Relaxed structures: La2Sn2O7

One point defect at a time was put into La2Sn2O7: O vacancy (next to 4 La); Sn vacancy. The perfect cell has 44 atoms. Its lattice was held, and the atoms relaxed.

La2Sn2O7 (Fd-3m), relaxed in PBEsol+D3(BJ) (SIESTA):
{"group": "Fd-3m", "origin": 2, "cell": {"a": 10.709}, "sites": [["La", "16c", 0, 0, 0], ["O", "8a", 0.125, 0.125, 0.125], ["O", "48f", 0.0843, 0.375, 0.875], ["Sn", "16d", 0, 0, 0.5]]}

A neutral O vacancy (next to 4 La) in La2Sn2O7 (Fd-3m), 44-atom cell, spin-polarized, relaxed in r2SCAN (VASP):
{"group": "P-4m2", "cell": {"a": 7.588, "c": 10.732}, "sites": [["La", "4j", 0, 0.2502, 0.1251], ["La", "4k", 0.2505, 0.5, 0.3754], ["O", "1a", 0, 0, 0], ["O", "2e", 0, 0, 0.2953], ["O", "2f", 0.5, 0.5, 0.2069], ["O", "2g", 0, 0.5, 0.2521], ["O", "2g", 0, 0.5, 0.5441], ["O", "2g", 0, 0.5, 0.9553], ["O", "4h", 0.295, 0.295, 0], ["O", "4i", 0.2065, 0.2065, 0.5], ["O", "8l", 0.2057, 0.2944, 0.7499], ["Sn", "4j", 0, 0.2503, 0.6249], ["Sn", "4k", 0.2502, 0.5, 0.8748]]}

A neutral O vacancy (next to 4 La) in La2Sn2O7 (Fd-3m), 44-atom cell, spin-polarized, relaxed in PBEsol (GPAW):
{"group": "P-4m2", "cell": {"a": 7.56, "c": 10.692}, "sites": [["La", "4j", 0, 0.2501, 0.125], ["La", "4k", 0.2498, 0.5, 0.3747], ["O", "1a", 0, 0, 0], ["O", "2e", 0, 0, 0.294], ["O", "2f", 0.5, 0.5, 0.2093], ["O", "2g", 0, 0.5, 0.2531], ["O", "2g", 0, 0.5, 0.542], ["O", "2g", 0, 0.5, 0.9569], ["O", "4h", 0.2935, 0.2935, 0], ["O", "4i", 0.2088, 0.2088, 0.5], ["O", "8l", 0.2075, 0.2927, 0.7498], ["Sn", "4j", 0, 0.2504, 0.6248], ["Sn", "4k", 0.2502, 0.5, 0.8747]]}

A neutral O vacancy (next to 4 La) in La2Sn2O7 (Fd-3m), 44-atom cell, spin-polarized, relaxed in PBEsol+D3(BJ) (SIESTA):
{"group": "P-4m2", "cell": {"a": 7.573, "c": 10.709}, "sites": [["La", "4j", 0, 0.2499, 0.1247], ["La", "4k", 0.2491, 0.5, 0.3743], ["O", "1a", 0, 0, 0], ["O", "2e", 0, 0, 0.2913], ["O", "2f", 0.5, 0.5, 0.2137], ["O", "2g", 0, 0.5, 0.2537], ["O", "2g", 0, 0.5, 0.5385], ["O", "2g", 0, 0.5, 0.9601], ["O", "4h", 0.2904, 0.2904, 0], ["O", "4i", 0.2131, 0.2131, 0.5], ["O", "8l", 0.2109, 0.2893, 0.7496], ["Sn", "4j", 0, 0.2504, 0.6247], ["Sn", "4k", 0.2502, 0.5, 0.8746]]}
